Relaxed structures: NaLuO2

A uniaxial stress strained NaLuO2 along [1-100]. Positive strain is tensile. Indices refer to the conventional cell of the ordered crystal (P63/mmc). The atoms and the rest of the lattice relaxed, so that the only stress is the imposed one.

NaLuO2 (P63/mmc), relaxed in r2SCAN+rVV10:
{"group": "P6_3/mmc", "cell": {"a": 3.296, "c": 11.11}, "sites": [["Lu", "2a", 0, 0, 0], ["Na", "2c", "1/3", "2/3", 0.25], ["O", "4f", "1/3", "2/3", 0.6045]]}

NaLuO2 (P63/mmc), -2% uniaxial strain along [1-100], relaxed in r2SCAN:
{"group": "Cmcm", "cell": {"a": 3.324, "b": 5.613, "c": 11.205}, "sites": [["Lu", "4a", 0, 0, 0], ["Na", "4c", 0, 0.3348, 0.75], ["O", "8f", 0, 0.3351, 0.1044]]}

NaLuO2 (P63/mmc), -2% uniaxial strain along [1-100], relaxed in PBEsol:
{"group": "Cmcm", "cell": {"a": 3.314, "b": 5.597, "c": 11.205}, "sites": [["Lu", "4a", 0, 0, 0], ["Na", "4c", 0, 0.3347, 0.75], ["O", "8f", 0, 0.3352, 0.1041]]}

NaLuO2 (P63/mmc), -2% uniaxial strain along [1-100], relaxed in r2SCAN+rVV10:
{"group": "Cmcm", "cell": {"a": 3.312, "b": 5.595, "c": 11.142}, "sites": [["Lu", "4a", 0, 0, 0], ["Na", "4c", 0, 0.3341, 0.75], ["O", "8f", 0, 0.3352, 0.1051]]}

NaLuO2 (P63/mmc), -1% uniaxial strain along [1-100], relaxed in r2SCAN:
{"group": "Cmcm", "cell": {"a": 3.315, "b": 5.671, "c": 11.189}, "sites": [["Lu", "4a", 0, 0, 0], ["Na", "4c", 0, 0.3343, 0.75], ["O", "8f", 0, 0.3342, 0.1042]]}

NaLuO2 (P63/mmc), -1% uniaxial strain along [1-100], relaxed in PBEsol:
{"group": "Cmcm", "cell": {"a": 3.305, "b": 5.654, "c": 11.189}, "sites": [["Lu", "4a", 0, 0, 0], ["Na", "4c", 0, 0.3343, 0.75], ["O", "8f", 0, 0.3342, 0.1039]]}

NaLuO2 (P63/mmc), -1% uniaxial strain along [1-100], relaxed in r2SCAN+rVV10:
{"group": "Cmcm", "cell": {"a": 3.304, "b": 5.652, "c": 11.125}, "sites": [["Lu", "4a", 0, 0, 0], ["Na", "4c", 0, 0.334, 0.75], ["O", "8f", 0, 0.3342, 0.1048]]}

NaLuO2 (P63/mmc), +1% uniaxial strain along [1-100], relaxed in r2SCAN:
{"group": "Cmcm", "cell": {"a": 3.299, "b": 5.785, "c": 11.162}, "sites": [["Lu", "4a", 0, 0, 0], ["Na", "4c", 0, 0.3317, 0.25], ["O", "8f", 0, 0.3326, 0.6036]]}

NaLuO2 (P63/mmc), +1% uniaxial strain along [1-100], relaxed in PBEsol:
{"group": "Cmcm", "cell": {"a": 3.29, "b": 5.768, "c": 11.16}, "sites": [["Lu", "4a", 0, 0, 0], ["Na", "4c", 0, 0.3318, 0.25], ["O", "8f", 0, 0.3326, 0.6033]]}

NaLuO2 (P63/mmc), +1% uniaxial strain along [1-100], relaxed in r2SCAN+rVV10:
{"group": "Cmcm", "cell": {"a": 3.289, "b": 5.766, "c": 11.096}, "sites": [["Lu", "4a", 0, 0, 0], ["Na", "4c", 0, 0.3321, 0.25], ["O", "8f", 0, 0.3326, 0.6043]]}

NaLuO2 (P63/mmc), +2% uniaxial strain along [1-100], relaxed in r2SCAN:
{"group": "Cmcm", "cell": {"a": 3.292, "b": 5.842, "c": 11.15}, "sites": [["Lu", "4a", 0, 0, 0], ["Na", "4c", 0, 0.3294, 0.25], ["O", "8f", 0, 0.3321, 0.6033]]}

NaLuO2 (P63/mmc), +2% uniaxial strain along [1-100], relaxed in PBEsol:
{"group": "Cmcm", "cell": {"a": 3.282, "b": 5.825, "c": 11.148}, "sites": [["Lu", "4a", 0, 0, 0], ["Na", "4c", 0, 0.3296, 0.25], ["O", "8f", 0, 0.332, 0.603]]}

NaLuO2 (P63/mmc), +2% uniaxial strain along [1-100], relaxed in r2SCAN+rVV10:
{"group": "Cmcm", "cell": {"a": 3.281, "b": 5.823, "c": 11.083}, "sites": [["Lu", "4a", 0, 0, 0], ["Na", "4c", 0, 0.3303, 0.25], ["O", "8f", 0, 0.332, 0.604]]}

NaLuO2 (P63/mmc), +2% uniaxial strain along [1-100], other dimensions held, relaxed in r2SCAN:
{"group": "Cmcm", "cell": {"a": 3.307, "b": 5.842, "c": 11.175}, "sites": [["Lu", "4a", 0, 0, 0], ["Na", "4c", 0, 0.3299, 0.25], ["O", "8f", 0, 0.3323, 0.603]]}

NaLuO2 (P63/mmc), +2% uniaxial strain along [1-100], other dimensions held, relaxed in PBEsol:
{"group": "Cmcm", "cell": {"a": 3.297, "b": 5.825, "c": 11.174}, "sites": [["Lu", "4a", 0, 0, 0], ["Na", "4c", 0, 0.33, 0.25], ["O", "8f", 0, 0.3323, 0.6026]]}

NaLuO2 (P63/mmc), +2% uniaxial strain along [1-100], other dimensions held, relaxed in r2SCAN+rVV10:
{"group": "Cmcm", "cell": {"a": 3.296, "b": 5.823, "c": 11.11}, "sites": [["Lu", "4a", 0, 0, 0], ["Na", "4c", 0, 0.3306, 0.25], ["O", "8f", 0, 0.3323, 0.6036]]}
